Tetragonal DyNi10Si2 from first principles

The starting structure is Materials Project mp-542389.

Method
VASP relaxed the atoms and the lattice in PBE, with PBE PAW potentials (Si, Ni_pv, Dy_3), a 520 eV cutoff, Gaussian smearing of 0.1 eV and 3×3×6 k-points along the computed cell's own vectors. The spins are collinear and spin–orbit coupling is left out, so no moment has an orbital part. An atom's moment is the part within a sphere round it, so the atoms' moments needn't add up to the cell's.

Computing times, on virtual CPUs of a shared server
Method | k-points | Work | Runs | Total CPU time
PBE (VASP) | 3×3×6 | 1 cell of 26 atoms, relaxed | 2 | 87 min
A total includes any relaxation, mostly from another method's geometry, and further runs for band edges, spin states, other properties or references, whose cells and meshes can differ.

The 4f electrons of Dy are frozen in the core, as in Dy³⁺, so no computed moment includes theirs. By Hund's rules the free ion has 10 μB, from spin and orbit together, and a crystal's field can lower that. The PBE formation energy is against the pure elements, each relaxed by the same method, and has no fitted corrections. In a test on known compounds, such values lay typically 0.05 eV per atom from measured enthalpies, and over 0.18 in one case of ten. It doesn't show whether the crystal is stable against other compounds.

Structure
The crystal is tetragonal (P4/nmm). Its 26-atom cell in extended XYZ format, in Å:
26
Lattice="8.1579 0 0 0 8.1579 0 0 0 4.6638" pbc="T T T"
Si 6.118 6.118 2.332
Si 2.039 6.118 2.332
Si 6.118 2.039 2.332
Si 2.039 2.039 2.332
Ni 6.118 2.039 0
Ni 6.118 6.118 0
Ni 2.039 2.039 0
Ni 2.039 6.118 0
Ni 2.879 4.079 1.112
Ni 0 1.2 1.112
Ni 0 6.958 1.112
Ni 5.279 4.079 1.112
Ni 1.2 0 3.552
Ni 6.958 0 3.552
Ni 4.079 2.879 3.552
Ni 4.079 5.279 3.552
Ni 6.334 4.079 3.399
Ni 0 5.903 3.399
Ni 0 2.255 3.399
Ni 1.824 4.079 3.399
Ni 5.903 0 1.265
Ni 2.255 0 1.265
Ni 4.079 6.334 1.265
Ni 4.079 1.824 1.265
Dy 0 4.079 1.028
Dy 4.079 0 3.635

Spin moments in μB, without the 4f electrons of Dy, in the same order of atoms:
PBE: 0.00 0.00 0.00 0.00 0.00 0.00 0.00 0.00 0.00 0.00 0.00 0.00 0.00 0.00 0.00 0.00 0.00 0.00 0.00 0.00 0.00 0.00 0.00 0.00 0.00 0.00

Results
Property | Method and value
Net spin moment of the 26-atom cell, without the 4f electrons of Dy | PBE gives 0.01 μB
Formation energy | PBE gives −0.442 eV/atom
Volume | PBE gives 11.94 Å³ per atom

In PBE the state given has no atom with a moment of 0.1 μB or more, and no gap or one of under 0.1 eV. Its spins started with sizes of 1.5 μB on Ni. The crystal was relaxed from a start with parallel spins. No antiparallel start was tried, and one might keep its moments. The relaxation kept the symmetry of the atoms and their starting spins. Any distortions of under 0.02 Å were then averaged out.

Experiment
The measured lattice constant a is 8.1831 Å (Kockelmann et al., 2002), while PBE gives 8.158 Å. The measured lattice constant c is 4.6595 Å (Kockelmann et al., 2002), while PBE gives 4.664 Å.